Tetragonal LaYAuZn from first principles

The starting structure is a calculated one from the Alexandria database (agm005182747).

Our DFT code relaxed the cell in r2SCAN, with our DFT code's soft PAW datasets, plane waves to 500 eV, Gaussian smearing of 0.1 eV. A copy was also relaxed with the hybrid HSE06 (our DFT code).

Computing times, on virtual CPUs of a shared AMD EPYC server
Method | k-points | One run
r2SCAN (our DFT code) | 10×10×5 | 41 s on 1 CPU
r2SCAN (VASP) | 10×10×5 | not given
LAK (VASP) | 10×10×5 | not given
HSE06 (our DFT code) | 8×8×4 | 70 s on 2 CPUs
One run is the wall time to compute the 4-atom cell from scratch, at fixed geometry with those k-points, plus any analysis of its bands, orbitals and charges, which differs between methods.

The plasma energy is the unscreened one, from the bands' slopes on the Fermi surface, which was sampled on a fine grid of its own, and not on the k-mesh. It is not the plasmon's energy, which is shifted by transitions between bands. Among metals that have been measured, Drude fits to optical data mostly come within 10% of such values for simple and noble metals. They are up to about 40% lower for transition metals and their compounds, and lower still for strongly correlated ones. The mean over directions is a root mean square. Spin-orbit coupling can matter with Au: in tests on metals with 5d elements, it lowered the plasma energy by 5% typically and 17% at most. The product ρλ of resistivity and mean free path follows from the Fermi surface alone, which was sampled on a fine grid of its own, and not on the k-mesh. It assumes one mean free path λ for all electrons, and gives neither ρ nor λ by itself. The smaller it is, the less resistivity a thin film's or wire's surfaces add. As a guide to real films it is rough: among metals that have been measured, fits to resistivity against thickness match it for some, and are larger for most, at times tenfold. The mean over directions is a harmonic one, and can be far from the value in any one direction: here the values in the basal plane and along c differ by a factor of up to 2.0. Spin-orbit coupling can matter with Au: in tests on W and Pt, it raised ρλ by 10 to 25%. HSE06 tends to make a metal's bands too wide and its moments too large, so a GGA is often nearer to measurement.

{"space_group": "P4mm (No. 99)", "abc_angstrom": [3.66, 3.66, 7.347], "angles": [90, 90, 90], "sites": [["Zn", "1b", 0.5, 0.5, 0.2732], ["Y", "1a", 0, 0, 0.4976], ["La", "1a", 0, 0, 0.9997], ["Au", "1b", 0.5, 0.5, 0.7157]]}

At 0 K, PBEsol in our DFT code finds an imaginary vibration in a supercell of 128 atoms, which may only come from too few k-points, though N12 in the program VASP finds no imaginary vibration at the zone centre.

Formation energy (eV/atom): r2SCAN gives −0.626, HSE06 gives −0.601
Volume per atom (Å³): r2SCAN gives 24.61, HSE06 gives 25.01
Drude plasma energy (mean over directions), in eV: r2SCAN gives 3.75
Resistivity times mean free path, ρλ (mean over directions), in 10⁻¹⁶ Ω m²: r2SCAN gives 15.3

It has no band gap in r2SCAN. It has none in HSE06 either.